Hg4SSe2Te (P4mm)

Hg4SSe2Te was derived from Pb4SSe2Te (P4mm; itself made from Pb4SSe3 by substitution) by replacing Pb by Hg.

How was it computed?
We optimised the atoms and lattice with plane-wave PBEsol in VASP, keeping the symmetry. For comparison we relaxed it with the machine-learned potential PET-MAD-S 1.6 and r2SCAN (GPAW).

Computing times, on virtual CPUs of a shared Intel Xeon server
Method | k-points | One run
PBEsol (VASP) | 8×8×3 | not given
r2SCAN (GPAW) | 8×8×3 | 2.1 min on 8 CPUs
mTASK (VASP) | 8×8×3 | not given
HSE06 (VASP) | 5×5×2 | not given
PET-MAD-S 1.6 | n/a | under 1 s on 1 CPU
One run is the wall time to compute the 8-atom cell from scratch, at fixed geometry with those k-points, plus any analysis of its bands, orbitals and charges, which differs between methods.

A machine-learned potential finds that this structure, once disturbed, distorts and gains at least 106 meV per atom. The formation energy's elemental references include the S8 molecule. The density of states is a broadened average over interpolated bands, and can be 20% or more from the value at the Fermi level itself.

Where are the atoms?
Tetragonal, P4mm (No. 99), with a = 4.050 Å, c = 11.504 Å
S 1a (0, 0, 0.4885)
Se 1b (1/2, 1/2, 0.2560), 1a (0, 0, 0.0136)
Te 1b (1/2, 1/2, 0.7470)
Hg 1a (0, 0, 0.2565), 1b (1/2, 1/2, 0.0104), 1a (0, 0, 0.7357), 1b (1/2, 1/2, 0.4924)

What does the calculation predict?
Property | Method and value
Formation energy (eV/atom) | PBEsol gives −0.060, PET-MAD-S 1.6 gives −0.073, r2SCAN gives −0.107
Volume per atom (Å³) | PBEsol gives 23.58, PET-MAD-S 1.6 gives 24.63, r2SCAN gives 24.53
Bulk modulus (GPa) | PBEsol gives 63
Density of states at E_F (states/eV per atom) | PBEsol gives 0.52, r2SCAN gives 0.50
Shear modulus (GPa) | PBEsol gives 20
Debye temperature from elasticity (K) | PBEsol gives 165
Highest phonon at Γ (cm⁻¹) | PBEsol gives 195, PET-MAD-S 1.6 gives 203

It has no band gap in PBEsol.

What is known of its stability?
At 0 K, PBEsol finds no imaginary vibration at the zone centre, though PET-MAD-S 1.6 finds a vibration that is very soft or unstable.